Relaxed structures: SnSi7C8

The amount of N in SnSi7C8 was varied, by putting it in place of one C atom (site 8 of 8) in cells of 32 and 16 atoms. In each cell the atoms and the lattice relaxed.

N substituting for C (site 8 of 8) in SnSi7C8 (Cm), 6.25% N, relaxed in r2SCAN (VASP):
32
Lattice="0.0006 -6.2679 -0.0018 1.3908 3.1323 -5.2559 9.2197 -1.5663 5.2492" pbc="T T T"
C 3.405 -1.569 -3.771
C 3.421 1.566 -3.781
C 0.69 -4.702 -2.609
N 0.691 -1.567 -2.601
Si 2.511 -4.702 -2.117
Si 2.518 -1.567 -2.116
C 5.686 -4.701 -1.165
C 5.694 -1.567 -1.162
C 2.934 -3.128 -1.093
C 2.935 -0.007 -1.091
Si 7.544 -4.698 -0.795
Si 7.548 -1.572 -0.793
Si 4.837 -3.131 -0.585
Si 4.84 -0.004 -0.583
Si 1.769 -3.139 0.447
Si 1.769 0.006 0.447
C 7.749 -4.694 1.112
C 7.748 -1.575 1.113
C 5.153 -3.136 1.202
C 5.162 0.001 1.205
Si 9.558 -4.75 1.558
Si 9.557 -1.519 1.56
Si 6.897 -3.135 1.795
Si 6.906 0 1.802
Sn 4.086 -4.703 2.013
Sn 4.089 -1.566 2.009
C 6.969 -6.268 3.713
C 6.971 -3.133 3.707
Si 8.816 -6.267 4.196
Si 8.782 -3.133 4.238
C 9.182 -4.702 5.209
C 9.183 -1.565 5.209

N substituting for C (site 8 of 8) in SnSi7C8 (Cm), 6.25% N, relaxed in PBEsol (VASP):
32
Lattice="0.0002 -6.2693 -0.0005 1.39 3.1342 -5.2581 9.2135 -1.5672 5.2512" pbc="T T T"
C 3.403 -1.568 -3.773
C 3.42 1.567 -3.783
C 0.689 -4.703 -2.608
N 0.687 -1.567 -2.603
Si 2.512 -4.702 -2.116
Si 2.516 -1.568 -2.115
C 5.68 -4.702 -1.165
C 5.689 -1.567 -1.163
C 2.933 -3.129 -1.094
C 2.934 -0.006 -1.093
Si 7.54 -4.698 -0.792
Si 7.545 -1.571 -0.791
Si 4.828 -3.131 -0.588
Si 4.831 -0.004 -0.586
Si 1.771 -3.139 0.445
Si 1.77 0.004 0.446
C 7.745 -4.694 1.115
C 7.743 -1.575 1.115
C 5.146 -3.137 1.205
C 5.156 0.002 1.206
Si 9.558 -4.745 1.564
Si 9.555 -1.525 1.565
Si 6.893 -3.136 1.798
Si 6.905 0.001 1.806
Sn 4.081 -4.704 2.016
Sn 4.085 -1.566 2.011
C 6.961 -6.27 3.716
C 6.965 -3.134 3.709
Si 8.807 -6.27 4.199
Si 8.779 -3.134 4.236
C 9.175 -4.704 5.211
C 9.175 -1.565 5.21

N substituting for C (site 8 of 8) in SnSi7C8 (Cm), 12.5% N, relaxed in r2SCAN (VASP):
16
Lattice="0 3.1435 0 -1.3912 0 5.243 9.1727 -1.5718 5.2231" pbc="T T T"
C 2.005 1.572 1.46
Si 1.113 1.572 3.106
C 1.506 0 4.132
C 4.269 1.572 4.077
Si 6.12 1.572 4.459
Si 3.42 0 4.645
Si 0.368 0 5.688
C 3.748 0 6.431
C 6.348 1.572 6.372
Si 8.158 1.572 6.816
Si 5.486 0 7.037
Sn 2.681 1.572 7.238
N 8.465 0 7.873
C 5.536 0 8.946
Si 7.344 0 9.439
C 7.743 1.572 10.409

N substituting for C (site 8 of 8) in SnSi7C8 (Cm), 12.5% N, relaxed in PBEsol (VASP):
16
Lattice="0 3.1442 0 -1.3896 0 5.2434 9.1682 -1.5721 5.2251" pbc="T T T"
C 2.005 1.572 1.46
Si 1.115 1.572 3.109
C 1.507 0 4.132
C 4.265 1.572 4.078
Si 6.118 1.572 4.462
Si 3.414 0 4.643
Si 0.373 0 5.687
C 3.743 0 6.433
C 6.345 1.572 6.375
Si 8.156 1.572 6.818
Si 5.485 0 7.04
Sn 2.68 1.572 7.242
N 8.462 0 7.874
C 5.532 0 8.947
Si 7.342 0 9.439
C 7.74 1.572 10.411
